Computed properties of SnCd3S4 (Cmmm)

This crystal was derived from SnGe3Te4 (Cmmm; itself made from GeTe by substitution) by replacing Te by S, then replacing Ge by Cd.

VASP relaxed the cell in PBEsol, with PBE PAW potentials (S, Cd, Sn_d), a 500 eV cutoff, Gaussian smearing of 0.1 eV. A copy was also relaxed with the machine-learned potential SevenNet-l3i5.

Computing times, on virtual CPUs of a shared server
Method | k-points | One run
PBEsol (VASP) | 6×6×10 | 4 min on 1 CPU
SCAN (VASP) | 6×6×10 | 3.8 min on 2 CPUs
SevenNet-l3i5 | n/a | under 1 s on 1 CPU
One run is the wall time to compute the 8-atom cell from scratch, at fixed geometry with those k-points, plus any analysis of its bands, orbitals and charges, which differs between methods.

The density of states is a broadened average over interpolated bands, and can be 20% or more from the value at the Fermi level itself. The formation energy's elemental references include the S8 molecule.

Formation energy (eV/atom): PBEsol gives −0.512, SevenNet-l3i5 gives −0.475
Volume per atom (Å³): PBEsol gives 20.67, SevenNet-l3i5 gives 21.79
Bulk modulus (GPa): SevenNet-l3i5 gives 66
Density of states at E_F (states/eV per atom): PBEsol gives 0.14

It has no band gap in PBEsol, and the states at the Fermi level are mainly S p and Sn s. Local-orbital PBEsol in the program SIESTA disagrees on the formation energy, giving −0.672 eV/atom.

At 0 K, SevenNet-l3i5 finds it unstable, with imaginary vibration in a supercell of 64 atoms (down to 30i cm⁻¹).

{"space_group": "Cmmm (No. 65)", "abc_angstrom": [7.743, 10.965, 3.895], "angles": [90, 90, 90], "sites": [["Cd", "4e", 0.25, 0.25, 0], ["Cd", "2d", 0, 0, 0.5], ["Sn", "2c", 0, 0.5, 0.5], ["S", "4g", 0.2403, 0, 0], ["S", "4j", 0, 0.2446, 0.5]]}